Relaxed structures: La5Sb3Br

One point defect at a time was put into La5Sb3Br: Br-on-Sb antisite; La vacancy (8-fold site); H interstitial. The perfect cell has 36 atoms. Its lattice was held, and the atoms relaxed.

La5Sb3Br (P63/mcm), relaxed in r2SCAN:
{"group": "P6_3/mcm", "cell": {"a": 9.68, "c": 6.808}, "sites": [["Br", "2b", 0, 0, 0], ["La", "4d", "1/3", "2/3", 0], ["La", "6g", 0, 0.276, 0.25], ["Sb", "6g", 0, 0.3817, 0.75]]}

La5Sb3Br (P63/mcm), relaxed in PBEsol:
{"group": "P6_3/mcm", "cell": {"a": 9.529, "c": 6.673}, "sites": [["Br", "2b", 0, 0, 0], ["La", "4d", "1/3", "2/3", 0], ["La", "6g", 0, 0.2737, 0.25], ["Sb", "6g", 0, 0.383, 0.75]]}

A neutral Br-on-Sb antisite in La5Sb3Br (P63/mcm), 36-atom cell, relaxed in r2SCAN:
{"group": "Amm2", "cell": {"a": 13.616, "b": 16.767, "c": 9.68}, "sites": [["Br", "2b", 0.5, 0, 0.6211], ["Br", "4c", 0.125, 0, 0.0044], ["Br", "4c", 0.3762, 0, 0.9911], ["La", "2a", 0, 0, 0.2798], ["La", "2b", 0.5, 0, 0.2757], ["La", "4c", 0.241, 0, 0.7241], ["La", "4d", 0, 0.1385, 0.8637], ["La", "4e", 0.5, 0.1408, 0.8605], ["La", "8f", 0.1256, 0.1674, 0.5011], ["La", "8f", 0.2522, 0.1385, 0.1378], ["La", "8f", 0.3741, 0.1684, 0.4986], ["Sb", "2a", 0, 0, 0.6202], ["Sb", "4c", 0.2541, 0, 0.3833], ["Sb", "4d", 0, 0.1904, 0.1925], ["Sb", "4e", 0.5, 0.1898, 0.1883], ["Sb", "8f", 0.251, 0.1903, 0.8092]]}

A neutral Br-on-Sb antisite in La5Sb3Br (P63/mcm), 36-atom cell, relaxed in PBEsol:
{"group": "Amm2", "cell": {"a": 13.345, "b": 16.505, "c": 9.529}, "sites": [["Br", "2a", 0, 0, 0.6167], ["Br", "4c", 0.1239, 0, 0.9936], ["Br", "4c", 0.3749, 0, 0.0035], ["La", "2a", 0, 0, 0.2742], ["La", "2b", 0.5, 0, 0.2777], ["La", "4c", 0.2561, 0, 0.7261], ["La", "4d", 0, 0.1387, 0.8607], ["La", "4e", 0.5, 0.1374, 0.8648], ["La", "8f", 0.1257, 0.1677, 0.4987], ["La", "8f", 0.2483, 0.1373, 0.1369], ["La", "8f", 0.3745, 0.1672, 0.5013], ["Sb", "2b", 0.5, 0, 0.6195], ["Sb", "4c", 0.2475, 0, 0.3839], ["Sb", "4d", 0, 0.1907, 0.1889], ["Sb", "4e", 0.5, 0.191, 0.1928], ["Sb", "8f", 0.2492, 0.1911, 0.809]]}

A neutral La vacancy (8-fold site) in La5Sb3Br (P63/mcm), 36-atom cell, relaxed in r2SCAN:
{"group": "P312", "cell": {"a": 9.68, "c": 13.616}, "sites": [["Br", "1a", 0, 0, 0], ["Br", "1b", 0, 0, 0.5], ["Br", "2g", 0, 0, 0.2468], ["La", "1d", "1/3", "2/3", 0.5], ["La", "1e", "2/3", "1/3", 0], ["La", "1f", "2/3", "1/3", 0.5], ["La", "2h", "1/3", "2/3", 0.2417], ["La", "2i", "2/3", "1/3", 0.2522], ["La", "6l", 0.0049, 0.2851, 0.1189], ["La", "6l", 0.2747, 0.0008, 0.6269], ["Sb", "6l", 0.0044, 0.3847, 0.3737], ["Sb", "6l", 0.3818, 0.0073, 0.8721]]}

A neutral La vacancy (8-fold site) in La5Sb3Br (P63/mcm), 36-atom cell, relaxed in PBEsol:
{"group": "P312", "cell": {"a": 9.529, "c": 13.345}, "sites": [["Br", "1a", 0, 0, 0], ["Br", "1b", 0, 0, 0.5], ["Br", "2g", 0, 0, 0.2464], ["La", "1d", "1/3", "2/3", 0.5], ["La", "1e", "2/3", "1/3", 0], ["La", "1f", "2/3", "1/3", 0.5], ["La", "2h", "1/3", "2/3", 0.2408], ["La", "2i", "2/3", "1/3", 0.2522], ["La", "6l", 0.0051, 0.283, 0.1187], ["La", "6l", 0.2727, 0.0009, 0.6265], ["Sb", "6l", 0.0043, 0.3858, 0.3737], ["Sb", "6l", 0.383, 0.0077, 0.8717]]}

A neutral H interstitial in La5Sb3Br (P63/mcm), 36-atom cell, relaxed in r2SCAN:
37
Lattice="9.6802 0 0 -4.8401 8.3833 0 0 0 13.6157" pbc="T T T"
Br 9.67 0.006 0.003
Sb 5.927 0.129 1.541
La 2.665 0.012 1.687
La -1.342 2.33 1.688
Sb 1.844 3.215 1.71
Sb 6.667 5.2 1.704
La 3.444 6.121 1.773
Br 0.01 0.006 3.404
La 4.838 2.793 3.404
La 0.032 5.607 3.404
H 2.002 6.745 3.404
La 2.183 8.306 5.034
La 1.343 2.302 5.121
Sb 7.837 3.174 5.104
La -3.493 6.056 5.12
Sb -1.134 8.373 5.098
Sb 3.075 5.069 5.267
La 4.881 2.737 6.839
La 0.001 5.579 6.82
Br 4.84 8.372 6.804
La -1.323 2.309 8.524
Sb 1.848 3.185 8.527
Sb -2.985 5.175 8.518
La 3.517 6.056 8.525
La -2.164 8.373 8.513
Sb 1.161 8.364 8.509
Br 0.006 0.003 10.212
La 4.828 2.788 10.212
La 0.006 5.592 10.212
Sb 3.682 0.008 11.897
La 7.004 0.018 11.899
La 1.329 2.323 11.91
Sb -1.851 3.211 11.906
Sb 2.983 5.206 11.915
La -3.501 6.083 11.9
La 4.811 2.858 13.585
La -0.008 5.595 13.604

A neutral H interstitial in La5Sb3Br (P63/mcm), 36-atom cell, relaxed in PBEsol:
37
Lattice="9.5292 0 0 -4.7646 8.2525 0 0 0 13.3452" pbc="T T T"
Br 9.523 0.001 0.003
Sb 5.83 0.096 1.537
La 2.605 0.006 1.662
La 8.219 2.267 1.657
Sb 1.82 3.169 1.67
Sb 6.575 5.104 1.666
La 3.418 6.029 1.723
Br 0.01 0.006 3.336
La 4.761 2.749 3.336
La 0.019 5.513 3.336
H 1.974 6.641 3.336
La 2.166 8.198 4.949
La 1.308 2.253 5.011
Sb 7.707 3.142 5.007
La 6.073 5.984 5.016
Sb -1.11 8.244 5.003
Sb 2.998 5.001 5.136
La 4.8 2.706 6.7
La -0.003 5.497 6.684
Br 4.763 8.247 6.67
Sb -2.934 5.088 8.349
La -2.152 8.247 8.342
Sb 1.128 8.239 8.34
La -1.294 2.258 8.353
Sb 1.827 3.151 8.351
La 3.471 5.986 8.355
Br 0.008 0.005 10.009
La 4.755 2.745 10.009
La 0.009 5.507 10.009
Sb 3.643 0.007 11.667
La 6.92 0.013 11.663
La 1.301 2.265 11.676
Sb -1.825 3.168 11.669
Sb 2.935 5.11 11.678
La -3.456 6.003 11.665
La 4.744 2.804 13.318
La -0.006 5.502 13.334
